Relaxed structures: IrAgCd4Al2

Hydrostatic pressure was applied to IrAgCd4Al2. The atoms and the lattice relaxed at each pressure.

IrAgCd4Al2 (R3m), unstable to distortion according to a learned potential, relaxed in PBEsol (VASP):
{"group": "R3m", "cell": {"a": 4.368, "c": 28.054}, "sites": [["Ag", "3a", 0, 0, 0.0057], ["Al", "3a", 0, 0, 0.4252], ["Al", "3a", 0, 0, 0.8521], ["Cd", "3a", 0, 0, 0.1294], ["Cd", "3a", 0, 0, 0.2367], ["Cd", "3a", 0, 0, 0.6179], ["Cd", "3a", 0, 0, 0.7173], ["Ir", "3a", 0, 0, 0.5157]]}

IrAgCd4Al2 (R3m), at 5 GPa, relaxed in PBEsol (VASP):
{"group": "R3m", "cell": {"a": 4.329, "c": 26.896}, "sites": [["Ag", "3a", 0, 0, 0.9921], ["Al", "3a", 0, 0, 0.148], ["Al", "3a", 0, 0, 0.579], ["Cd", "3a", 0, 0, 0.2804], ["Cd", "3a", 0, 0, 0.3812], ["Cd", "3a", 0, 0, 0.7613], ["Cd", "3a", 0, 0, 0.8728], ["Ir", "3a", 0, 0, 0.4853]]}

IrAgCd4Al2 (R3m), at 10 GPa, relaxed in PBEsol (VASP):
{"group": "R3m", "cell": {"a": 4.299, "c": 26.025}, "sites": [["Ag", "3a", 0, 0, 0.992], ["Al", "3a", 0, 0, 0.1472], ["Al", "3a", 0, 0, 0.5826], ["Cd", "3a", 0, 0, 0.2783], ["Cd", "3a", 0, 0, 0.3806], ["Cd", "3a", 0, 0, 0.7595], ["Cd", "3a", 0, 0, 0.8738], ["Ir", "3a", 0, 0, 0.4862]]}

IrAgCd4Al2 (R3m), at 15 GPa, relaxed in PBEsol (VASP):
{"group": "R3m", "cell": {"a": 4.448, "c": 22.015}, "sites": [["Ag", "3a", 0, 0, 0.9992], ["Al", "3a", 0, 0, 0.3813], ["Al", "3a", 0, 0, 0.8691], ["Cd", "3a", 0, 0, 0.1249], ["Cd", "3a", 0, 0, 0.2493], ["Cd", "3a", 0, 0, 0.6252], ["Cd", "3a", 0, 0, 0.7488], ["Ir", "3a", 0, 0, 0.5022]]}

IrAgCd4Al2 (R3m), at 20 GPa, relaxed in PBEsol (VASP):
{"group": "R3m", "cell": {"a": 4.415, "c": 21.768}, "sites": [["Ag", "3a", 0, 0, 0.001], ["Al", "3a", 0, 0, 0.1303], ["Al", "3a", 0, 0, 0.6191], ["Cd", "3a", 0, 0, 0.2508], ["Cd", "3a", 0, 0, 0.3747], ["Cd", "3a", 0, 0, 0.7505], ["Cd", "3a", 0, 0, 0.8753], ["Ir", "3a", 0, 0, 0.4983]]}
